Mg2InY3Zn3 (Amm2)

This crystal was built from MgYZn (P-62m) by replacing 33.3% of the Mg by In in an ordered pattern.

How was it computed?
VASP relaxed the cell in r2SCAN, with PBE PAW potentials (Mg, Zn, Y_sv, In_d), a 450 eV cutoff, Gaussian smearing of 0.1 eV. A copy was also relaxed with PBEsol (VASP) and the machine-learned potential PET-OMAD-S.

Computing times, on virtual CPUs of a shared Intel Xeon server
Method | k-points | One run
r2SCAN (VASP) | 5×5×8 | not given
r2SCAN (GPAW) | 5×5×8 | 3.7 min on 8 CPUs
PBEsol (VASP) | 5×5×8 | not given
OFR2 (VASP) | 5×5×8 | not given
r2SCAN+rVV10 (VASP) | 5×5×8 | not given
PET-OMAD-S | n/a | under 1 s on 1 CPU
One run is the wall time to compute the 9-atom cell from scratch, at fixed geometry with those k-points, plus any analysis of its bands, orbitals and charges, which differs between methods.

The density of states is a broadened average over interpolated bands, and can be 20% or more from the value at the Fermi level itself.

Where are the atoms?
{"space_group": "Amm2 (No. 38)", "abc_angstrom": [4.383, 12.613, 7.267], "angles": [90, 90, 90], "sites": [["In", "2b", 0.5, 0, 0.7556], ["Mg", "4e", 0.5, 0.1215, 0.1205], ["Zn", "2a", 0, 0, 0.0051], ["Zn", "4e", 0.5, 0.1672, 0.4981], ["Y", "2a", 0, 0, 0.42], ["Y", "4d", 0, 0.2931, 0.291]]}

What does the calculation predict?
Property | r2SCAN | PBEsol | PET-OMAD-S
Formation energy (eV/atom) | −0.430 | −0.376 | −0.382
Volume per atom (Å³) | 22.32 | 21.68 | 21.68
Bulk modulus (GPa) | n/a | n/a | 58
Density of states within 0.4 eV of E_F (states/eV per atom) | 0.58 | 0.64 | n/a

It has no band gap in r2SCAN, and the states at the Fermi level are mainly Y d and Zn p.

What is known of its stability?
At 0 K, PET-OMAD-S finds no imaginary vibration in a supercell of 18 atoms. Its r2SCAN energy of mixing from MgYZn and InYZn in the P-62m structure is −27 meV/atom.